Relaxed structures: Si3Ge2Sn

One point defect at a time was put into Si3Ge2Sn: Si vacancy (next to 3 Si and 1 Sn); Sn vacancy; Si-on-Sn antisite. The perfect cell has 24 atoms. Its lattice was held, and the atoms relaxed.

Si3Ge2Sn (P3m1), relaxed in PBEsol (GPAW):
{"group": "P3m1", "cell": {"a": 4.021, "c": 9.912}, "sites": [["Ge", "1b", "1/3", "2/3", 0.1517], ["Ge", "1b", "1/3", "2/3", 0.9046], ["Si", "1a", 0, 0, 0.5186], ["Si", "1c", "2/3", "1/3", 0.5901], ["Si", "1c", "2/3", "1/3", 0.8278], ["Sn", "1a", 0, 0, 0.2572]]}

A neutral Si vacancy (next to 3 Si and 1 Sn) in Si3Ge2Sn (P3m1), 24-atom cell, relaxed in PBEsol (GPAW):
{"group": "P3m1", "cell": {"a": 8.042, "c": 9.912}, "sites": [["Ge", "1c", "2/3", "1/3", 0.1108], ["Ge", "1c", "2/3", "1/3", 0.8603], ["Ge", "3d", 0.1215, 0.2429, 0.8443], ["Ge", "3d", 0.1639, 0.3278, 0.0964], ["Si", "1b", "1/3", "2/3", 0.1681], ["Si", "1b", "1/3", "2/3", 0.4113], ["Si", "3d", 0.0011, 0.5006, 0.4941], ["Si", "3d", 0.3279, 0.164, 0.1867], ["Si", "3d", 0.3414, 0.1707, 0.4276], ["Sn", "1a", 0, 0, 0.5395], ["Sn", "3d", 0.022, 0.511, 0.7605]]}

A neutral Sn vacancy in Si3Ge2Sn (P3m1), 24-atom cell, relaxed in PBEsol (GPAW):
{"group": "P3m1", "cell": {"a": 8.042, "c": 9.912}, "sites": [["Ge", "1c", "2/3", "1/3", 0.1021], ["Ge", "1c", "2/3", "1/3", 0.8516], ["Ge", "3d", 0.1212, 0.2423, 0.8349], ["Ge", "3d", 0.1639, 0.3277, 0.0856], ["Si", "1a", 0, 0, 0.4941], ["Si", "1b", "1/3", "2/3", 0.1581], ["Si", "1b", "1/3", "2/3", 0.4011], ["Si", "3d", 0.0027, 0.5013, 0.4844], ["Si", "3d", 0.3274, 0.1637, 0.1762], ["Si", "3d", 0.3299, 0.1649, 0.4179], ["Sn", "3d", 0.0224, 0.5112, 0.751]]}

A neutral Si-on-Sn antisite in Si3Ge2Sn (P3m1), 24-atom cell, relaxed in PBEsol (GPAW):
{"group": "P3m1", "cell": {"a": 8.042, "c": 9.912}, "sites": [["Ge", "1a", 0, 0, 0.1011], ["Ge", "1a", 0, 0, 0.8519], ["Ge", "3d", 0.0033, 0.5017, 0.0899], ["Ge", "3d", 0.0177, 0.5088, 0.84], ["Si", "1b", "1/3", "2/3", 0.5008], ["Si", "1b", "1/3", "2/3", 0.7458], ["Si", "1c", "2/3", "1/3", 0.1646], ["Si", "1c", "2/3", "1/3", 0.4056], ["Si", "3d", 0.1685, 0.3369, 0.1747], ["Si", "3d", 0.1685, 0.3371, 0.4139], ["Si", "3d", 0.3331, 0.1666, 0.4813], ["Sn", "3d", 0.3328, 0.1664, 0.7435]]}
